Crystal record: HfNbC2 (Pmmn)

The starting structure is that of HfC (Fm-3m), with 1/2 of the Hf replaced by Nb in one ordered arrangement.

Method
We optimised the atoms and lattice with plane-wave PBE in VASP, keeping the symmetry. For comparison we relaxed it with the machine-learned potential SevenNet-l3i5.

Computing times, on virtual CPUs of a shared server
Method | k-points | One run
PBE (VASP) | 11×8×6 | not given
r2SCAN (GPAW) | 11×8×6 | 7.1 min on 4 CPUs
SevenNet-l3i5 | n/a | under 1 s on 1 CPU
One run is the wall time to compute the 8-atom cell from scratch, at fixed geometry with those k-points, plus any analysis of its bands, orbitals and charges, which differs between methods.

The density of states is a broadened average over interpolated bands, and can be 20% or more from the value at the Fermi level itself. The formation energy's elemental references include diamond-cubic C.

Properties
Method | Formation energy (eV/atom) | Volume per atom (Å³) | Bulk modulus (GPa) | Density of states at E_F (states/eV per atom)
PBE | −0.826 | 11.85 | n/a | 0.31
SevenNet-l3i5 | −0.805 | 11.95 | 265 | n/a

It has no band gap in PBE, and the states at the Fermi level are mainly Nb d and C p.

Stability
At 0 K, SevenNet-l3i5 finds no imaginary vibration in a supercell of 32 atoms.

Structure
The crystal is orthorhombic (Pmmn). Its primitive cell in JSON:
{"lattice_angstrom": [[3.2192, 0.0, 0.0], [0.0, 4.5665, 0.0], [0.0, 0.0, 6.4514]], "species": ["C", "C", "C", "C", "Nb", "Nb", "Hf", "Hf"], "fractional": [[0.0, 0.5, 0.3699], [0.0, 0.5, 0.8792], [0.5, 0.0, 0.1208], [0.5, 0.0, 0.6301], [0.0, 0.0, 0.8776], [0.5, 0.5, 0.1224], [0.0, 0.0, 0.3731], [0.5, 0.5, 0.6269]]}